Computed properties of Ba4Co2AuZn (P-6m2)

This crystal was built from Ba4Rh2AuZn (P-6m2) by replacing Rh by Co.

Structure relaxed by r2SCAN in a DFT program. Also run on that structure: the hybrid HSE06. Relaxed separately: PBEsol and the machine-learned potential SevenNet-0.

Computing times, on virtual CPUs of a shared AMD EPYC server
Method | k-points | One run
r2SCAN | 10×10×3 | 3.9 min on 2 CPUs
PBEsol | 10×10×3 | 2.2 min on 1 CPU
r2SCAN+rVV10 | 10×10×3 | 2.7 min on 2 CPUs
HSE06 | 8×8×3 | 5.3 min on 16 CPUs
SevenNet-0 | n/a | under 1 s on 1 CPU
PBEsol+DMFT (w2dynamics) | 8×8×2 | not given
One run is the wall time to compute the 8-atom cell from scratch, at fixed geometry with those k-points, plus any analysis of its bands, orbitals and charges, which differs between methods. DMFT's k-points and times are for primitive cells, which can have fewer atoms, and one run covers its bands and all the iterations of its loop.

r2SCAN tends to overstate a metal's moments. HSE06 tends to make a metal's bands too wide and its moments too large, so a GGA is often nearer to measurement. The density of states is a broadened average over interpolated bands, and can be 20% or more from the value at the Fermi level itself. The spins were started parallel, and another order may lie lower.

Property | Method and value
Formation energy (eV/atom) | r2SCAN gives 0.007, PBEsol gives −0.008, SevenNet-0 gives −0.074
Spin moment per atom (μB) | r2SCAN gives 0.38, HSE06 gives 0.45, PBEsol gives 0.11
Volume per atom (Å³) | r2SCAN gives 37.37, PBEsol gives 34.02, SevenNet-0 gives 39.35
Bulk modulus (GPa) | SevenNet-0 gives 10
Density of states at E_F (states/eV per atom) | r2SCAN gives 1.11, HSE06 gives 0.78, PBEsol gives 1.07

It has no band gap in r2SCAN, and the states at the Fermi level are mainly Co d, Ba d and Ba s. It has none in HSE06 either. Dynamical mean-field theory (PBEsol+DMFT in w2dynamics; U = 7.3 eV and J = 0.88 eV on Co d) describes the paramagnet at 600 K. Such results depend on U and J. The paramagnet is a Fermi liquid. It has a mass enhancement of 1.8 and unscreened d moments of up to 1.0 μB.

At 0 K, SevenNet-0 finds a vibration that is very soft or unstable.

The crystal is hexagonal (P-6m2). Its primitive cell in POSCAR format:
Ba4Co2AuZn
1.0
4.4721 0 0
-2.236 3.8729 0
0 0 17.261
Zn Co Ba Au
1 2 4 1
Direct
0.3333 0.6667 0.5
0.6667 0.3333 0
0.6667 0.3333 0.5
0 0 0.3737
0 0 0.6263
0.3333 0.6667 0.1256
0.3333 0.6667 0.8744
0 0 0